Relaxed structures: Cd8SSe7

In Cd8SSe7, one Cd atom in 24 (site 7 of 8) was replaced by Zn or In. All runs used one cell of 48 atoms, in which the atoms and the lattice relaxed.

Zn substituting for Cd (site 7 of 8) in Cd8SSe7 (P3m1), 1 in 24, relaxed in r2SCAN:
{"group": "P31m", "cell": {"a": 7.453, "c": 28.073}, "sites": [["Cd", "1a", 0, 0, 0.3735], ["Cd", "1a", 0, 0, 0.6253], ["Cd", "1a", 0, 0, 0.8786], ["Cd", "2b", "1/3", "2/3", 0.1218], ["Cd", "2b", "1/3", "2/3", 0.3705], ["Cd", "2b", "1/3", "2/3", 0.6256], ["Cd", "2b", "1/3", "2/3", 0.8801], ["Cd", "3c", 0, 0.6657, 0.7526], ["Cd", "3c", 0, 0.6659, 0.4985], ["Cd", "3c", 0, 0.6692, 0.0068], ["Cd", "3c", 0, 0.6711, 0.2444], ["S", "1a", 0, 0, 0.036], ["S", "2b", "1/3", "2/3", 0.031], ["Se", "1a", 0, 0, 0.279], ["Se", "1a", 0, 0, 0.5305], ["Se", "1a", 0, 0, 0.7842], ["Se", "2b", "1/3", "2/3", 0.2757], ["Se", "2b", "1/3", "2/3", 0.531], ["Se", "2b", "1/3", "2/3", 0.7853], ["Se", "3c", 0, 0.6645, 0.4038], ["Se", "3c", 0, 0.6668, 0.6579], ["Se", "3c", 0, 0.6683, 0.9119], ["Se", "3c", 0, 0.6862, 0.1497], ["Zn", "1a", 0, 0, 0.1195]]}

Zn substituting for Cd (site 7 of 8) in Cd8SSe7 (P3m1), 1 in 24, relaxed in PBEsol:
{"group": "P31m", "cell": {"a": 7.387, "c": 27.849}, "sites": [["Cd", "1a", 0, 0, 0.3735], ["Cd", "1a", 0, 0, 0.6253], ["Cd", "1a", 0, 0, 0.8785], ["Cd", "2b", "1/3", "2/3", 0.1217], ["Cd", "2b", "1/3", "2/3", 0.3705], ["Cd", "2b", "1/3", "2/3", 0.6256], ["Cd", "2b", "1/3", "2/3", 0.8801], ["Cd", "3c", 0, 0.6657, 0.7525], ["Cd", "3c", 0, 0.6659, 0.4985], ["Cd", "3c", 0, 0.6692, 0.0068], ["Cd", "3c", 0, 0.6709, 0.2444], ["S", "1a", 0, 0, 0.0358], ["S", "2b", "1/3", "2/3", 0.0309], ["Se", "1a", 0, 0, 0.279], ["Se", "1a", 0, 0, 0.5306], ["Se", "1a", 0, 0, 0.7842], ["Se", "2b", "1/3", "2/3", 0.2758], ["Se", "2b", "1/3", "2/3", 0.531], ["Se", "2b", "1/3", "2/3", 0.7853], ["Se", "3c", 0, 0.6646, 0.4039], ["Se", "3c", 0, 0.6668, 0.6579], ["Se", "3c", 0, 0.6683, 0.9119], ["Se", "3c", 0, 0.6856, 0.1497], ["Zn", "1a", 0, 0, 0.1195]]}

In substituting for Cd (site 7 of 8) in Cd8SSe7 (P3m1), 1 in 24, relaxed in r2SCAN:
{"group": "P31m", "cell": {"a": 7.498, "c": 28.254}, "sites": [["Cd", "1a", 0, 0, 0.375], ["Cd", "1a", 0, 0, 0.6256], ["Cd", "1a", 0, 0, 0.8765], ["Cd", "2b", "1/3", "2/3", 0.1194], ["Cd", "2b", "1/3", "2/3", 0.3744], ["Cd", "2b", "1/3", "2/3", 0.6256], ["Cd", "2b", "1/3", "2/3", 0.8769], ["Cd", "3c", 0, 0.6632, 0.0026], ["Cd", "3c", 0, 0.6664, 0.7512], ["Cd", "3c", 0, 0.6666, 0.5001], ["Cd", "3c", 0, 0.6674, 0.2492], ["In", "1a", 0, 0, 0.1204], ["S", "1a", 0, 0, 0.0307], ["S", "2b", "1/3", "2/3", 0.0296], ["Se", "1a", 0, 0, 0.28], ["Se", "1a", 0, 0, 0.5313], ["Se", "1a", 0, 0, 0.7827], ["Se", "2b", "1/3", "2/3", 0.2795], ["Se", "2b", "1/3", "2/3", 0.5313], ["Se", "2b", "1/3", "2/3", 0.783], ["Se", "3c", 0, 0.6663, 0.4055], ["Se", "3c", 0, 0.6667, 0.6571], ["Se", "3c", 0, 0.6672, 0.9089], ["Se", "3c", 0, 0.6682, 0.1532]]}

In substituting for Cd (site 7 of 8) in Cd8SSe7 (P3m1), 1 in 24, relaxed in PBEsol:
{"group": "P31m", "cell": {"a": 7.43, "c": 28.021}, "sites": [["Cd", "1a", 0, 0, 0.3751], ["Cd", "1a", 0, 0, 0.6256], ["Cd", "1a", 0, 0, 0.8765], ["Cd", "2b", "1/3", "2/3", 0.119], ["Cd", "2b", "1/3", "2/3", 0.3743], ["Cd", "2b", "1/3", "2/3", 0.6256], ["Cd", "2b", "1/3", "2/3", 0.877], ["Cd", "3c", 0, 0.6634, 0.0028], ["Cd", "3c", 0, 0.6663, 0.7512], ["Cd", "3c", 0, 0.6666, 0.5001], ["Cd", "3c", 0, 0.6676, 0.2491], ["In", "1a", 0, 0, 0.1204], ["S", "1a", 0, 0, 0.0303], ["S", "2b", "1/3", "2/3", 0.0294], ["Se", "1a", 0, 0, 0.2802], ["Se", "1a", 0, 0, 0.5313], ["Se", "1a", 0, 0, 0.7828], ["Se", "2b", "1/3", "2/3", 0.2795], ["Se", "2b", "1/3", "2/3", 0.5314], ["Se", "2b", "1/3", "2/3", 0.7831], ["Se", "3c", 0, 0.6662, 0.4056], ["Se", "3c", 0, 0.6667, 0.6571], ["Se", "3c", 0, 0.6668, 0.1532], ["Se", "3c", 0, 0.6673, 0.909]]}
